Relaxed structures: TiIrSi2

Films of TiIrSi2 with (100) faces were cut to different thicknesses. Each has the bulk's composition, and bare surfaces. Indices refer to the conventional cell of the ordered crystal (Pmn21). The in-plane lattice was held at the bulk's, and all atoms relaxed.

TiIrSi2 (Pmn21), relaxed in PBEsol:
{"group": "Pmn2_1", "cell": {"a": 3.921, "b": 5.637, "c": 5.013}, "sites": [["Ir", "2a", 0, 0.6004, 0.1406], ["Si", "2a", 0, 0.2202, 0.8539], ["Si", "2a", 0, 0.6685, 0.6483], ["Ti", "2a", 0, 0.0852, 0.3573]]}

The (100) surface of TiIrSi2 (Pmn21), 3.9 Å film, relaxed in PBEsol:
8
Lattice="5.6375 0 0 0 5.0129 0 0 0 14.9608" pbc="T T F"
Si 3.7 3.092 6.323
Si 1.331 4.415 6.331
Ir 3.357 0.65 6.696
Ti 0.478 1.869 6.855
Ti 5.159 4.375 8.106
Ir 2.281 3.156 8.264
Si 1.937 0.585 8.637
Si 4.306 1.909 8.63

The (100) surface of TiIrSi2 (Pmn21), 5.9 Å film, relaxed in PBEsol:
12
Lattice="5.6375 0 0 0 5.0129 0 0 0 16.9217" pbc="T T F"
Si 3.797 3.21 6.371
Si 1.281 4.306 6.377
Ir 3.362 0.647 6.611
Ti 0.48 1.842 6.798
Si 1.936 0.574 8.461
Si 4.28 1.905 8.461
Ir 2.224 3.169 8.461
Ti 5.145 4.422 8.461
Ti 0.48 1.842 10.124
Ir 3.362 0.647 10.311
Si 1.281 4.306 10.544
Si 3.797 3.21 10.55

The (100) surface of TiIrSi2 (Pmn21), 7.8 Å film, relaxed in PBEsol:
16
Lattice="5.6375 0 0 0 5.0129 0 0 0 18.8825" pbc="T T F"
Si 1.06 4.357 6.332
Si 3.943 3.221 6.376
Ir 3.302 0.55 6.719
Ti 0.393 1.83 6.782
Ir 2.215 3.229 8.222
Si 1.89 0.707 8.524
Si 4.241 1.806 8.521
Ti 5.141 4.353 8.558
Ti 0.497 1.847 10.325
Si 3.747 3.213 10.358
Si 1.396 4.312 10.361
Ir 3.422 0.723 10.66
Ti 5.245 4.336 12.101
Ir 2.335 3.057 12.163
Si 1.694 0.714 12.507
Si 4.577 1.85 12.551
